Magnetic moments of In2Mn2O7 (Fd-3m)

The starting structure is Materials Project mp-505751.

Method
VASP relaxed the atoms and the lattice in PBE+U, with PBE PAW potentials (O, Mn_pv, In_d), a 520 eV cutoff, Gaussian smearing of 0.05 eV, U = 3.9 eV on Mn d and 4×4×4 k-points along the computed cell's own vectors. r2SCAN was run once at that geometry, with no U, from the same starting spins. The spins are collinear and spin–orbit coupling is left out, so no moment has an orbital part. An atom's moment is the part within a sphere round it, so the atoms' moments needn't add up to the cell's. In a test, such moments on V to Ni lay typically 0.2 to 0.4 μB from measured ordered moments. In a test, a search of spin orders like the one below ended with antiparallel spins for three in four known antiferromagnets, and with parallel ones for seven in eight ferromagnets.

Computing times, on virtual CPUs of a shared Intel Xeon server
Method | k-points | Work | Runs | Total CPU time
PBE+U (VASP) | 4×4×4 | 1 cell of 22 atoms, relaxed | 4 | 42 min
r2SCAN (VASP) | 4×4×4 | 1 cell of 22 atoms, fixed geometry | 1 | 21 min
A total includes any relaxation, mostly from another method's geometry, and further runs for band edges, spin states, other properties or references, whose cells and meshes can differ.

The PBE+U formation energy is against the pure elements, each relaxed by the same method but with no U on Mn. It includes the fitted corrections of Wang et al. (2021) that the Materials Project uses: −0.687 eV for each O and −1.668 eV for each Mn. In a test on known compounds, such values lay typically 0.05 eV per atom from measured enthalpies, and over 0.18 in one case of ten. It doesn't show whether the crystal is stable against other compounds.

Structure
The crystal is cubic, Fd-3m (No. 227, origin choice 1), with a = 9.877 Å. These and the sites are of the conventional cell, and the computed one has 22 atoms.

Element | Site | Position | Spin moment in PBE+U (μB) | Spin moment in r2SCAN (μB)
O | 48f | 0, 0, 0.2933 | −0.10 | −0.04
O | 8a | 0, 0, 0 | 0.04 | 0.05
Mn | 16d | 0.1250, 0.1250, 0.6250 | 3.19 | 2.97
In | 16c | 0.1250, 0.1250, 0.1250 | 0.04 | 0.05

Results
Net spin moment of the 22-atom cell: PBE+U gives 12.00 μB, r2SCAN gives 12.00 μB
Formation energy: PBE+U gives −1.906 eV/atom
Volume: PBE+U gives 10.95 Å³ per atom

In PBE+U the state given has parallel spins, and a gap at the computed k-points. Its spins started with sizes of 5 μB on Mn. The crystal was first relaxed from a start with parallel spins, and two other patterns of signs were then tried at that geometry. The first state is the one given. The nearest other had antiparallel spins that don't cancel, with a net moment of 6.00 μB for this cell, and lay 30 meV per atom of Mn above it. An order that wasn't tried may lie lower. The relaxation kept the symmetry of the atoms and their starting spins. Any distortions of under 0.02 Å were then averaged out.

Experiment
The measured lattice constant a is 9.7113 Å (Li et al., 2021; the middle of 3 reports), while PBE+U gives 9.877 Å.